Relaxed structures from a DFT study of B on O's site in Ga2O3 (C2/m)

They can include metastable forms and reference structures, such as a clean host or a free molecule. Learned potentials proposed many of the starting structures, and made any amorphous part.

A periodic cell (BGa32O47, charge +5), relaxed in r2SCAN:
80
Lattice="7.5168 1.5199 -5.6385 -6.1282 7.5993 -0.0024 4.7396 7.5993 5.6432" pbc="T T T"
O 3.44 6.083 -5.277
Ga 5.37 6.034 -4.654
Ga 5.287 3.066 -4.637
O 1.178 7.62 -4.264
O 7.204 3.006 -4.189
Ga 8.276 4.487 -3.993
Ga 2.145 6.098 -3.962
Ga 2.138 9.143 -3.977
O 4.763 1.478 -3.573
O 5.183 7.618 -3.517
O 4.922 4.567 -3.448
O 2.652 3.122 -2.173
O 2.729 6.304 -2.15
O 8.686 7.594 -2.223
O 2.75 8.971 -2.158
O 2.871 11.981 -2.231
Ga 4.146 7.634 -2.09
Ga -0.83 6.059 -1.776
Ga -0.858 9.174 -1.802
Ga 4.92 11.108 -1.812
Ga 5.433 4.527 -1.696
O 0.132 7.626 -1.637
O 0.327 10.582 -1.495
O 0.337 4.664 -1.407
O 6.521 5.987 -1.289
O 6.305 12.212 -1.315
Ga 8.476 5.977 -1.205
Ga 2.224 1.591 -0.982
Ga 2.236 4.57 -0.996
Ga 8.424 9.105 -1.048
Ga 2.153 10.582 -0.933
Ga 1.74 7.585 -0.839
O -2.016 6.039 -0.375
O 4.837 7.536 -0.382
O 10.218 9.075 -0.364
O -2.001 9.185 -0.362
O 4.081 13.798 -0.367
O 4.139 4.643 -0.34
O 4.097 10.579 -0.282
B 6.175 6.873 -0.226
O 7.447 7.725 0.027
O 8.12 10.638 0.304
O 2.091 12.159 0.281
O 2.101 3.078 0.378
O 2.064 6.122 0.353
O -4.029 7.634 0.402
O 2.074 9.051 0.352
Ga -2.11 7.607 0.936
Ga -2.096 10.685 0.997
Ga 4.101 15.21 1.049
Ga 3.92 6.072 1.108
Ga 3.923 12.183 1.082
O 6.012 6.229 1.154
O -0.189 7.589 1.154
Ga 4.009 9.207 1.161
O -0.195 10.721 1.285
O -0.249 4.471 1.421
O 5.808 12.246 1.476
O 5.851 9.251 1.558
Ga 0.641 6.042 1.669
Ga 0.649 9.144 1.66
Ga 6.875 10.758 1.697
Ga 0.816 12.213 1.655
Ga 6.966 7.833 1.862
O -2.356 9.102 2.144
O 3.402 13.743 2.099
O 3.655 4.588 2.226
O 3.636 7.63 2.163
O 3.491 10.697 2.252
O 0.983 9.06 3.442
O 1.109 12.184 3.445
O 1.302 15.247 3.555
Ga 4.074 7.693 3.976
Ga 4.08 10.713 4.005
Ga -2.006 12.31 4.007
O -1.021 13.807 4.228
O 5.062 9.19 4.325
Ga 0.739 10.635 4.583
Ga 0.84 13.691 4.66
O 2.691 10.617 5.26

A periodic cell (BGa32O47, charge +4, atomic moments summing to 0.6 μB), relaxed in r2SCAN:
80
Lattice="7.5168 1.5199 -5.6385 -6.1282 7.5993 -0.0024 4.7396 7.5993 5.6432" pbc="T T T"
O 3.429 6.117 -5.221
Ga 5.298 3.002 -4.607
Ga 5.336 6.077 -4.537
O 1.079 7.574 -4.253
O 7.181 2.973 -4.214
Ga 8.193 4.468 -3.986
Ga 2.075 9.072 -4.023
Ga 2.066 6.055 -3.944
O 4.896 1.49 -3.458
O 4.91 4.532 -3.473
O 5.065 7.643 -3.382
O 2.746 9.246 -2.251
O 2.591 3.008 -2.169
O 2.623 6.057 -2.207
O 8.626 7.584 -2.167
O 2.733 11.94 -2.206
Ga 4.127 10.56 -2.029
Ga 5.364 4.585 -1.718
Ga -0.652 6.062 -1.667
Ga -0.753 9.06 -1.7
Ga 5.601 7.664 -1.597
O 0.369 7.609 -1.461
O 6.454 12.159 -1.513
O 0.313 4.527 -1.364
O 6.475 6.013 -1.393
O 0.159 10.623 -1.306
Ga 2.197 4.544 -1.062
Ga 2.281 7.534 -1.071
Ga 2.194 1.494 -1.015
Ga 8.329 6.064 -0.972
Ga 8.301 9.032 -0.923
Ga 1.926 10.657 -0.817
O 4.105 4.557 -0.356
O -1.998 6.023 -0.354
O 4.147 7.596 -0.351
O 10.167 9.127 -0.395
O 4.063 13.629 -0.355
O -1.98 9.093 -0.262
O 4.056 10.621 -0.232
O 2.069 6.031 0.345
O 2.063 9.069 0.254
O 8.112 10.608 0.315
O 2.066 2.943 0.417
O -4.017 7.612 0.427
O 8.142 7.562 0.39
O 1.959 12.135 0.402
Ga -2.086 7.485 0.949
Ga -2.188 10.708 0.888
Ga 4.004 9.099 1.048
Ga 3.923 6.087 1.06
Ga 3.942 12.113 1.1
Ga 3.919 15.154 1.078
O -0.21 7.462 1.252
O 5.885 9.076 1.337
O -0.279 4.466 1.417
O 5.816 6.047 1.439
O 5.851 12.131 1.357
Ga 0.874 8.871 1.558
Ga 0.754 5.951 1.667
Ga 6.839 7.558 1.739
O -0.289 10.492 1.678
Ga 6.83 10.613 1.702
Ga 0.704 12.157 1.785
O 3.569 4.513 2.184
O 3.43 7.629 2.211
O 3.501 10.574 2.231
O 3.552 13.636 2.214
O -2.007 9.146 2.458
B -0.787 9.814 3.011
O 0.455 9.034 3.374
O 1.196 12.119 3.524
O 1.217 15.18 3.495
Ga 4.028 7.589 3.972
Ga 4.043 10.614 3.991
Ga -2.131 12.174 3.971
O 5.041 9.09 4.284
O -1.103 13.669 4.28
Ga 0.822 13.672 4.624
Ga 0.811 10.721 4.807
O 2.683 10.565 5.278

A periodic cell (BGa32O47, charge +3), relaxed in r2SCAN:
80
Lattice="7.5168 1.5199 -5.6385 -6.1282 7.5993 -0.0024 4.7396 7.5993 5.6432" pbc="T T T"
O 3.499 6.046 -5.286
Ga 5.485 3.102 -4.73
Ga 5.36 6.106 -4.602
O 7.49 2.984 -4.328
O 1.155 7.666 -4.197
Ga 2.126 6.113 -4.019
Ga 8.152 4.68 -3.817
O 5.201 4.49 -3.467
O 4.991 7.595 -3.434
Ga 2.343 8.975 -3.437
O -0.99 9.142 -3.035
O 2.663 3.118 -2.372
O 2.583 6.091 -2.23
O 8.776 7.601 -2.189
O 2.568 12.132 -2.119
Ga 3.527 1.545 -2.007
B -0.055 9.117 -1.99
Ga 5.497 4.427 -1.661
Ga -0.638 6.222 -1.692
Ga 5.528 7.537 -1.683
Ga 5.498 10.608 -1.685
O 0.335 7.887 -1.471
O 0.382 10.354 -1.503
O 0.338 4.652 -1.43
O 6.479 5.98 -1.361
O 6.495 9.084 -1.39
O 6.499 12.13 -1.405
Ga 2.231 4.571 -1.078
Ga 8.385 9.131 -1.055
Ga 8.385 6.101 -1.014
Ga 2.316 7.585 -1.04
Ga 2.274 10.67 -0.923
O 4.116 4.481 -0.41
O -1.98 6.149 -0.394
O 4.166 7.594 -0.394
O 4.145 10.604 -0.395
O 4.162 13.668 -0.385
O -2.161 9.121 -0.256
O 10.316 9.126 -0.263
Ga 1.423 1.441 -0.104
O 2.08 6.106 0.308
O 2.108 9.113 0.284
O 1.952 3.143 0.422
O 8.26 7.632 0.379
O 8.283 10.612 0.353
O 2.074 12.156 0.377
O -4.111 7.427 0.505
Ga 3.955 6.048 1.018
Ga -2.129 7.597 1.037
Ga 3.99 9.107 1.024
Ga -2.165 10.611 1.033
Ga 3.964 12.183 1.048
Ga 4.066 15.131 0.953
O 5.845 6.045 1.348
O -0.224 7.616 1.32
O 5.881 9.122 1.337
O -0.236 10.636 1.295
O 5.858 12.203 1.312
O -0.269 4.654 1.374
Ga 6.823 10.687 1.502
Ga 6.816 7.559 1.555
Ga 0.756 9.129 1.629
Ga 0.789 6.13 1.671
Ga 0.732 12.148 1.684
O 3.603 10.647 2.143
O 3.596 4.535 2.174
O 3.579 7.583 2.156
O -2.57 9.098 2.209
O 3.633 13.73 2.187
O 1.248 15.171 3.328
O 1.267 9.113 3.409
O 1.242 12.167 3.437
Ga 4.026 7.559 3.92
Ga 4.06 10.743 3.895
Ga -2.01 12.131 3.935
O 4.994 9.137 4.151
O -1.042 13.684 4.243
Ga 0.883 10.635 4.563
Ga 0.864 13.657 4.606
O 2.795 10.667 5.257

A periodic cell (BGa32O47, charge +3), relaxed in r2SCAN:
80
Lattice="7.5168 1.5199 -5.6385 -6.1282 7.5993 -0.0024 4.7396 7.5993 5.6432" pbc="T T T"
O 3.417 6.092 -5.287
Ga 5.28 3.042 -4.589
Ga 5.267 6.089 -4.591
O 7.153 2.99 -4.378
O 1.143 7.692 -4.164
Ga 2.098 6.132 -3.965
Ga 2.199 9.214 -3.801
O 4.907 4.569 -3.451
O 4.885 1.551 -3.404
O 4.9 7.613 -3.405
B 3.496 10.587 -2.527
O 2.682 11.81 -2.427
O 2.578 3.013 -2.215
O 2.546 6.075 -2.171
O 8.749 7.54 -2.171
Ga 5.372 4.562 -1.694
Ga -0.777 9.103 -1.653
Ga 5.4 13.653 -1.651
Ga -0.69 6.093 -1.61
Ga 5.418 7.544 -1.648
Ga 5.731 10.582 -1.615
O 0.271 4.538 -1.425
O 6.472 6.023 -1.393
O 0.318 7.638 -1.351
O 6.517 9.004 -1.382
O 0.256 10.626 -1.42
O 6.475 12.178 -1.36
Ga 2.162 1.495 -1.052
Ga 2.176 4.505 -1.069
O 3.905 10.341 -1.106
Ga 8.405 9.1 -1.026
Ga 8.323 6.177 -0.91
Ga 2.144 7.424 -0.882
Ga 1.966 10.692 -0.757
O 4.076 4.562 -0.353
O 4.048 7.581 -0.352
O -2.036 6.075 -0.338
O -2.038 9.114 -0.276
O 10.223 9.088 -0.331
O 4.074 13.606 -0.329
O 2.012 3.02 0.317
O -4.104 7.604 0.324
O 2.027 9.091 0.313
O 8.154 10.639 0.334
O 1.991 6.014 0.413
O 8.191 7.606 0.405
O 2.044 12.179 0.381
Ga -2.244 7.539 0.99
Ga -2.229 10.661 0.985
Ga 3.915 6.021 1.089
Ga 3.932 8.984 1.119
Ga 3.982 15.279 1.11
Ga 3.942 12.304 1.192
O 5.818 9.145 1.279
O -0.353 4.566 1.412
O 5.824 6.102 1.357
O -0.345 7.591 1.422
O -0.305 10.619 1.362
O 5.834 12.185 1.35
Ga 0.563 3.008 1.488
Ga 0.66 6.056 1.733
Ga 6.829 7.631 1.678
Ga 0.676 9.092 1.684
Ga 6.839 10.656 1.665
Ga 0.637 12.177 1.716
O 3.593 10.634 2.051
O 3.566 4.5 2.214
O 3.515 7.538 2.24
O -2.732 9.133 2.33
O 3.559 13.769 2.265
O 1.178 9.113 3.435
O 1.218 12.169 3.436
O 1.177 15.197 3.438
Ga 3.998 10.627 3.905
Ga 4.05 7.573 4.025
O 5.016 9.122 4.151
O -1.11 13.637 4.272
Ga 0.866 10.661 4.613
Ga 0.791 13.683 4.607
O 2.711 10.647 5.26

A periodic cell (BGa32O47, charge +5), relaxed in HSE06:
80
Lattice="7.5168 1.5199 -5.6385 -6.1282 7.5993 -0.0024 4.7396 7.5993 5.6432" pbc="T T T"
Ga 1.646 9.296 -5.048
O 3.4 6.217 -4.803
Ga 5.214 3.104 -4.587
O 7.102 3.152 -4.177
O 0.918 7.838 -4.233
Ga 1.68 6.237 -4.052
Ga 8.322 4.491 -3.846
O 4.843 1.661 -3.391
B 3.903 6.248 -3.414
O 4.792 4.986 -3.315
O 4.858 7.394 -3.337
O 2.774 6.283 -2.471
O 2.482 3.076 -2.187
O 8.79 7.665 -2.166
O 2.59 12.159 -2.084
Ga -0.63 9.158 -1.685
Ga 5.464 4.636 -1.575
Ga -0.641 6.117 -1.63
Ga 5.51 7.626 -1.579
Ga 5.389 10.677 -1.625
Ga 5.387 13.713 -1.603
O 0.424 7.629 -1.469
O 6.424 9.169 -1.382
O 0.326 10.702 -1.421
O 0.291 4.553 -1.312
O 6.489 6.122 -1.282
O 6.385 12.193 -1.3
Ga 2.331 1.513 -1.124
Ga 8.39 6.162 -1.018
Ga 8.309 9.161 -1.039
Ga 2.164 4.413 -0.883
Ga 2.2 7.495 -0.878
Ga 2.105 10.853 -0.782
O 4.049 7.667 -0.435
O -1.966 9.111 -0.363
O 4.01 10.614 -0.367
O 4.073 4.578 -0.347
O -1.993 6.105 -0.314
O 10.234 9.222 -0.332
O 4.068 13.713 -0.281
O 1.975 9.139 0.234
O 2.038 6.02 0.306
O -4.067 7.604 0.264
O 2.07 2.959 0.415
O 8.14 7.688 0.358
O 8.14 10.754 0.382
O 2.002 12.224 0.527
Ga -1.815 4.575 0.812
Ga -2.199 7.648 1.018
Ga 3.931 9.17 1
Ga 3.953 6.026 1.055
Ga -2.177 10.613 1.111
Ga 3.775 15.292 1.127
Ga 3.85 12.2 1.152
O 5.805 6.117 1.436
O -0.291 7.553 1.372
O 5.808 9.175 1.388
O -0.282 10.651 1.397
O 5.724 12.196 1.427
O -0.123 4.545 1.472
Ga 6.787 7.653 1.634
Ga 0.671 9.108 1.646
Ga 0.789 6.108 1.727
Ga 6.777 10.713 1.671
Ga 0.629 12.193 1.791
O 3.476 7.606 2.064
O 3.583 4.558 2.245
O -2.566 9.068 2.227
O 3.559 10.614 2.252
O 3.588 13.748 2.276
O 1.179 9.124 3.417
O 1.209 15.218 3.374
O 1.059 12.191 3.594
Ga 3.846 7.583 3.806
Ga 4.086 10.581 3.998
O 4.984 8.98 4.427
O -1.171 13.778 4.383
Ga 0.815 13.786 4.54
Ga 0.768 10.582 4.556
O 2.693 10.691 5.308

A periodic cell (BGa32O47, charge +4, net moment 1 μB), relaxed in HSE06:
80
Lattice="7.5168 1.5199 -5.6385 -6.1282 7.5993 -0.0024 4.7396 7.5993 5.6432" pbc="T T T"
O 3.439 6.161 -5.263
Ga 1.528 9.177 -4.958
Ga 5.338 6.036 -4.658
Ga 5.2 3.123 -4.53
O 7.091 3.089 -4.143
O 0.997 7.645 -4.135
Ga 2.086 6.162 -3.962
Ga 8.195 4.536 -3.919
B 4.204 9.154 -3.783
O 4.846 1.536 -3.473
O 4.876 4.669 -3.403
O 4.684 7.942 -3.331
O 4.698 10.369 -3.332
O 2.538 3.052 -2.179
O 2.418 6.123 -2.159
O 2.549 12.155 -2.157
O 8.792 7.61 -2.092
Ga -0.63 5.907 -1.783
Ga -0.626 9.221 -1.829
Ga 5.424 4.634 -1.657
Ga 5.438 7.668 -1.612
Ga 5.421 10.624 -1.6
Ga 5.405 13.671 -1.605
O 6.413 6.15 -1.398
O 0.289 10.7 -1.372
O 6.4 12.139 -1.401
O 0.297 4.441 -1.306
O 6.445 9.148 -1.312
O 0.055 7.576 -1.194
Ga 2.243 1.574 -1.059
Ga 2.198 4.566 -1.033
Ga 8.327 6.083 -0.999
Ga 8.317 9.118 -0.963
Ga 2.181 7.565 -0.926
Ga 2.148 10.731 -0.92
O -1.982 6.002 -0.383
O 4.083 7.625 -0.353
O -1.978 9.178 -0.395
O 4.092 4.573 -0.343
O 10.356 9.113 -0.27
O 4.067 10.617 -0.332
O 4.074 13.646 -0.312
Ga -1.3 7.594 0.249
O 2.013 9.142 0.343
O 2.055 2.984 0.414
O 2.034 6.052 0.383
O 8.15 7.609 0.403
O 8.137 10.658 0.385
O 2 12.151 0.41
O -4.096 7.639 0.687
Ga 3.956 6.06 1.027
Ga 3.967 9.126 1.032
Ga -2.21 10.694 1.023
Ga 3.937 12.129 1.068
Ga 3.856 15.149 1.068
O 5.832 6.091 1.449
O -0.342 10.557 1.437
O 5.844 12.213 1.393
O -0.311 4.594 1.463
O 5.842 9.11 1.475
O -0.147 7.579 1.6
Ga 6.844 7.6 1.741
Ga 6.787 10.672 1.688
Ga 0.631 12.127 1.675
Ga 0.833 6.007 1.794
Ga 0.823 9.154 1.781
O 3.507 7.588 2.125
O 3.601 4.557 2.24
O 3.501 13.632 2.199
O 3.624 10.587 2.255
O 1.126 12.104 3.442
O 1.268 9.097 3.532
O 1.14 15.177 3.569
Ga 3.912 7.539 3.84
Ga 4.041 10.52 4.039
O -1.136 13.729 4.437
O 5.013 8.947 4.496
Ga 0.815 13.582 4.546
Ga 0.787 10.609 4.616
O 2.684 10.645 5.315

A periodic cell (BGa32O47, charge +3), relaxed in HSE06:
80
Lattice="7.5168 1.5199 -5.6385 -6.1282 7.5993 -0.0024 4.7396 7.5993 5.6432" pbc="T T T"
O 3.416 6.088 -5.316
Ga 5.37 3.031 -4.589
Ga 5.296 6.012 -4.647
O 1.031 7.642 -4.402
O 7.28 2.946 -4.177
Ga 1.973 6.118 -4.148
Ga 8.181 4.504 -3.904
Ga 2.197 9.022 -3.842
O 4.919 1.557 -3.436
O 4.986 4.558 -3.429
O 4.777 7.571 -3.317
B 3.492 7.66 -2.555
O 2.683 6.449 -2.449
O 2.537 3.042 -2.185
O 8.675 7.626 -2.194
O 2.549 12.149 -2.139
Ga 5.41 4.576 -1.658
Ga -0.748 9.173 -1.687
Ga -0.731 6.103 -1.637
Ga 5.705 7.631 -1.635
Ga 5.381 10.643 -1.623
Ga 5.413 13.662 -1.609
O 0.355 4.632 -1.362
O 0.269 7.649 -1.406
O 6.492 9.195 -1.368
O 0.305 10.65 -1.364
O 6.395 12.144 -1.35
O 6.463 6.055 -1.331
Ga 2.17 1.474 -1.061
O 3.887 7.913 -1.146
Ga 8.38 6.125 -1.016
Ga 8.388 9.185 -1.023
Ga 2.19 4.418 -0.924
Ga 1.979 7.567 -0.751
Ga 2.12 10.826 -0.835
O 4.045 4.639 -0.369
O -2.048 9.148 -0.356
O 10.223 9.16 -0.387
O -2.019 6.068 -0.29
O 4.017 10.614 -0.337
O 4.076 13.664 -0.321
O -4.083 7.586 0.295
O 1.994 9.142 0.342
O 2.015 3.016 0.414
O 2.052 6.076 0.377
O 8.16 7.624 0.357
O 8.191 10.68 0.364
O 2.013 12.214 0.457
Ga -2.231 7.626 0.959
Ga -2.237 10.57 1.103
Ga 3.913 12.241 1.126
Ga 3.898 15.248 1.065
Ga 3.92 5.949 1.197
Ga 3.929 9.28 1.156
O 5.797 6.108 1.32
O 5.826 9.146 1.321
O -0.318 4.538 1.425
O -0.317 7.569 1.362
O -0.332 10.659 1.364
O 5.815 12.152 1.411
Ga 0.664 6.048 1.699
Ga 6.818 7.621 1.656
Ga 0.612 9.13 1.702
Ga 6.862 10.655 1.662
Ga 0.64 12.187 1.715
O 3.616 7.627 2.07
O -2.57 9.049 2.228
O 3.566 13.734 2.249
O 3.519 4.485 2.257
O 3.556 10.726 2.267
O 1.196 9.153 3.416
O 1.164 15.19 3.41
O 1.145 12.174 3.454
Ga 4.026 7.619 3.942
Ga 4.082 10.689 4.025
O 5.019 9.133 4.226
O -1.13 13.684 4.159
Ga 0.807 10.643 4.592
Ga 0.773 13.69 4.582
O 2.735 10.65 5.296

A periodic cell (BGa32O47, charge +2, net moment 1 μB), relaxed in HSE06:
80
Lattice="7.5168 1.5199 -5.6385 -6.1282 7.5993 -0.0024 4.7396 7.5993 5.6432" pbc="T T T"
O 3.44 6.118 -5.264
Ga 5.33 6.001 -4.69
Ga 5.31 3.031 -4.6
O 7.186 2.991 -4.175
O 1.064 7.657 -4.172
Ga 2.075 6.141 -3.973
Ga 8.18 4.508 -3.945
B 3.941 9.14 -3.753
O 4.922 1.525 -3.443
O 4.928 4.603 -3.449
O 4.765 7.928 -3.416
Ga 1.875 9.123 -3.314
O 2.559 3.033 -2.187
O 2.487 6.123 -2.175
O 8.706 7.59 -2.154
O 2.516 12.161 -2.168
Ga -0.626 6.006 -1.756
Ga 5.396 4.624 -1.684
Ga -0.66 9.183 -1.73
Ga 5.397 10.608 -1.652
Ga 5.391 7.664 -1.649
Ga 5.401 13.66 -1.646
O 0.32 4.505 -1.364
O 6.375 6.149 -1.424
O 6.38 12.12 -1.42
O 6.429 9.133 -1.348
O 0.265 10.711 -1.35
O 0.173 7.591 -1.25
Ga 2.212 4.554 -1.061
Ga 2.183 1.535 -1.026
Ga 8.3 6.103 -1.009
Ga 8.33 9.117 -1.009
Ga 2.116 7.553 -0.912
Ga 2.132 10.739 -0.904
O 4.075 4.588 -0.357
O -1.948 5.963 -0.411
O 4.034 7.656 -0.374
O -1.959 9.204 -0.389
O 4.041 10.611 -0.38
O 10.202 9.112 -0.341
O 4.076 13.657 -0.342
O 2.041 3.001 0.398
O 2.035 6.066 0.394
O -3.773 7.601 0.442
O 8.151 7.59 0.388
O 2.007 9.142 0.352
O 8.16 10.662 0.37
O 1.991 12.172 0.408
Ga -1.765 7.573 0.548
Ga -2.22 10.687 0.988
Ga 3.928 15.206 1.032
Ga 3.927 6.086 1.085
Ga 3.95 9.117 1.064
Ga 3.942 12.168 1.05
O -0.32 4.554 1.416
O 5.824 6.091 1.385
O 5.85 9.126 1.402
O -0.349 10.598 1.421
O 5.854 12.19 1.37
O -0.195 7.577 1.457
Ga 0.752 6.014 1.732
Ga 6.833 7.603 1.71
Ga 0.742 9.142 1.722
Ga 6.829 10.66 1.677
Ga 0.634 12.149 1.698
O 3.571 4.534 2.211
O 3.588 7.602 2.226
O -2.752 8.837 2.22
O 3.598 10.639 2.198
O 3.56 13.673 2.182
O 1.187 9.115 3.471
O 1.121 12.131 3.459
O 1.133 15.182 3.509
Ga 4.037 7.578 4.019
Ga 4.05 10.597 3.973
O 5.033 9.09 4.33
O -1.115 13.653 4.321
Ga 0.779 10.61 4.605
Ga 0.786 13.637 4.606
O 2.708 10.618 5.274

A periodic cell (BGa32O47, charge +1), relaxed in HSE06:
80
Lattice="7.5168 1.5199 -5.6385 -6.1282 7.5993 -0.0024 4.7396 7.5993 5.6432" pbc="T T T"
O 3.389 6.11 -5.292
Ga 5.191 3.038 -4.561
Ga 5.224 6.072 -4.609
O 7.033 3.114 -4.53
O 1.149 7.749 -4.187
Ga 2.115 9.359 -4.005
Ga 2.104 6.197 -3.94
O 4.926 1.503 -3.393
O 4.879 4.573 -3.417
O 4.876 7.601 -3.421
O 4.629 10.593 -3.118
B 3.148 10.63 -2.686
O 2.693 12.097 -2.579
O 2.601 3.005 -2.218
O 8.684 7.527 -2.197
O 2.516 6.116 -2.14
Ga 5.433 4.522 -1.674
Ga 5.421 7.536 -1.665
Ga -0.676 6.063 -1.65
Ga -0.728 9.106 -1.625
O 6.464 6.025 -1.425
O 6.447 9.029 -1.36
O 0.284 10.603 -1.373
Ga 5.505 10.578 -1.449
O 6.449 12.126 -1.369
O 0.298 4.532 -1.347
O 0.319 7.609 -1.338
Ga 2.194 1.477 -1.103
Ga 2.217 4.504 -1.095
Ga 8.366 6.03 -1.03
Ga 8.352 9.052 -1.031
Ga 2.215 10.476 -0.855
Ga 2.145 7.42 -0.796
O 4.086 4.57 -0.365
O -2.041 6.076 -0.385
O 4.058 7.609 -0.379
O 10.192 9.052 -0.359
O 4.099 13.598 -0.376
O -2.035 9.113 -0.247
O 4.303 10.621 -0.072
O -4.088 7.589 0.236
O 2.035 3.024 0.286
O 8.14 10.609 0.35
O 2.042 12.084 0.294
O 8.206 7.534 0.359
O 2.011 9.016 0.414
O 2.009 6.015 0.467
Ga -2.281 7.528 1.003
Ga -2.248 10.668 1.01
Ga 3.957 6.053 1.09
Ga 4.002 12.147 1.11
Ga 3.972 15.222 1.072
Ga 4.002 9.117 1.163
O -0.406 4.604 1.332
O 5.865 6.063 1.315
Ga 0.544 3.065 1.404
O -0.388 7.587 1.433
O 5.896 9.094 1.417
O -0.34 10.589 1.391
O 5.902 12.228 1.461
Ga 6.876 7.571 1.647
Ga 0.679 12.119 1.621
Ga 0.616 6.059 1.715
Ga 0.643 9.077 1.711
Ga 6.828 10.66 1.67
O 3.636 4.527 2.203
O 3.614 7.572 2.218
O 3.644 13.685 2.207
O 3.525 10.64 2.269
O 1.125 12.149 3.392
O 1.209 15.17 3.402
O 1.152 9.065 3.452
Ga 4.035 7.578 4.014
Ga 4.004 10.624 4.022
Ga -2.07 12.117 3.981
O 5.029 9.108 4.205
O -1.113 13.651 4.262
Ga 0.819 10.633 4.562
Ga 0.799 13.668 4.554
O 2.627 10.686 5.259

A periodic cell (BGa32O47, net moment 1 μB), relaxed in HSE06:
80
Lattice="7.5168 1.5199 -5.6385 -6.1282 7.5993 -0.0024 4.7396 7.5993 5.6432" pbc="T T T"
O 3.427 6.08 -5.323
Ga 5.286 3.027 -4.595
Ga 5.338 6.024 -4.641
O 7.169 3.074 -4.386
O 1.058 7.588 -4.377
Ga 2.049 9.116 -4.104
Ga 8.223 4.525 -3.964
Ga 2.111 6.131 -4.002
O 4.951 4.545 -3.453
O 5.007 7.475 -3.452
O 4.963 1.516 -3.41
O 4.452 9.997 -2.924
B 3.136 9.466 -2.492
O 2.567 3.054 -2.164
O 2.552 6.13 -2.223
O 8.692 7.621 -2.232
O 2.564 12.252 -2.211
Ga 5.476 4.576 -1.715
Ga -0.628 6.12 -1.65
Ga 5.448 7.581 -1.671
Ga -0.697 9.13 -1.637
O 0.32 4.575 -1.351
O 6.445 6.079 -1.369
O 0.367 7.658 -1.383
Ga 5.453 10.568 -1.442
O 6.39 12.119 -1.437
O 6.469 9.066 -1.312
O 0.281 10.649 -1.349
Ga 2.214 1.501 -1.065
Ga 2.203 4.633 -1.077
Ga 8.354 6.11 -1.053
Ga 2.332 7.737 -1.12
Ga 8.362 9.116 -1.058
Ga 2.24 10.675 -1.022
O 4.104 4.613 -0.433
O -2.004 6.066 -0.394
O 10.21 9.124 -0.361
O 4.092 13.67 -0.365
O 4.152 7.603 -0.316
O -2.013 9.127 -0.251
O 4.18 10.686 -0.142
O -4.067 7.566 0.206
O 2.09 2.989 0.408
O 2.051 6.087 0.362
O 8.185 7.586 0.356
O 2.042 9.106 0.436
O 8.156 10.643 0.367
O 2.038 12.137 0.37
Ga -2.158 10.8 0.839
Ga 3.916 6.141 1.062
Ga -2.277 7.48 1.051
Ga 3.916 9.165 1.141
Ga 3.95 12.172 1.113
Ga 3.912 15.193 1.053
O -0.269 4.534 1.34
O 5.837 6.076 1.358
O -0.376 7.595 1.419
O 5.849 9.138 1.417
O -0.352 10.608 1.399
O 5.879 12.189 1.415
Ga 0.685 6.073 1.637
Ga 6.825 7.603 1.631
Ga 0.679 12.141 1.636
Ga 0.671 9.09 1.668
Ga 6.845 10.657 1.7
O 3.61 4.552 2.16
O 3.587 7.619 2.239
O 3.606 13.69 2.232
O 3.569 10.672 2.294
O 1.131 9.123 3.439
O 1.129 12.142 3.405
O 1.21 15.206 3.38
Ga 4.054 7.593 4.005
Ga 4.067 10.646 4.039
Ga -2.109 12.14 3.953
O -1.098 13.657 4.214
O 5.051 9.114 4.263
Ga 0.831 13.675 4.522
Ga 0.8 10.642 4.582
O 2.68 10.649 5.265

A periodic cell (BGa32O47, charge -1), relaxed in HSE06:
80
Lattice="7.5168 1.5199 -5.6385 -6.1282 7.5993 -0.0024 4.7396 7.5993 5.6432" pbc="T T T"
O 3.423 6.086 -5.328
Ga 5.263 3.028 -4.585
Ga 5.337 6.025 -4.649
O 7.136 3.104 -4.425
O 1.069 7.609 -4.362
Ga 2.043 9.171 -4.075
Ga 8.22 4.519 -3.961
Ga 2.111 6.138 -4
O 4.929 4.551 -3.457
O 5.028 7.465 -3.458
O 4.967 1.514 -3.398
O 4.514 10.025 -2.979
B 3.119 9.458 -2.464
O 2.552 3.043 -2.157
O 2.572 6.067 -2.227
O 8.676 7.642 -2.221
O 2.577 12.354 -2.23
Ga 5.443 4.588 -1.715
Ga 5.419 7.591 -1.664
Ga -0.607 6.131 -1.642
Ga -0.666 9.122 -1.624
Ga 5.447 10.567 -1.469
O 6.424 6.086 -1.37
O 0.404 7.654 -1.395
O 0.257 10.673 -1.352
O 6.395 12.121 -1.42
O 0.311 4.567 -1.35
Ga 2.477 7.807 -1.326
O 6.459 9.063 -1.293
Ga 2.214 1.493 -1.056
Ga 8.35 9.126 -1.054
Ga 2.241 10.728 -1.134
Ga 2.194 4.624 -1.041
Ga 8.335 6.144 -1.036
O 4.102 4.582 -0.417
O -2.002 6.074 -0.399
O 10.198 9.122 -0.353
O 4.097 13.69 -0.351
O 4.181 7.547 -0.258
O -2.002 9.115 -0.254
O 4.213 10.696 -0.138
O -4.076 7.565 0.21
O 2.041 12.152 0.35
O 2.092 2.959 0.417
O 2.054 5.98 0.413
O 8.176 7.59 0.371
O 2.063 9.112 0.436
O 8.144 10.639 0.377
Ga -2.154 10.773 0.856
Ga 3.895 6.126 1.078
Ga -2.276 7.492 1.076
Ga 3.885 9.155 1.118
Ga 3.946 12.166 1.104
Ga 3.92 15.193 1.064
O -0.283 4.523 1.329
O 5.834 6.057 1.376
O -0.361 7.584 1.412
O 5.83 9.134 1.432
O -0.341 10.588 1.403
O 5.877 12.198 1.417
Ga 0.679 6.055 1.643
Ga 6.799 7.595 1.633
Ga 0.704 9.072 1.647
Ga 0.685 12.125 1.622
Ga 6.821 10.655 1.708
O 3.635 4.526 2.179
O 3.614 13.687 2.237
O 3.573 7.611 2.259
O 3.565 10.673 2.292
O 1.12 9.123 3.439
O 1.125 12.146 3.398
O 1.2 15.203 3.38
Ga 4.048 7.591 4.017
Ga 4.058 10.643 4.035
Ga -2.107 12.137 3.968
O -1.1 13.657 4.227
O 5.045 9.113 4.262
Ga 0.832 13.679 4.528
Ga 0.795 10.648 4.571
O 2.661 10.655 5.252
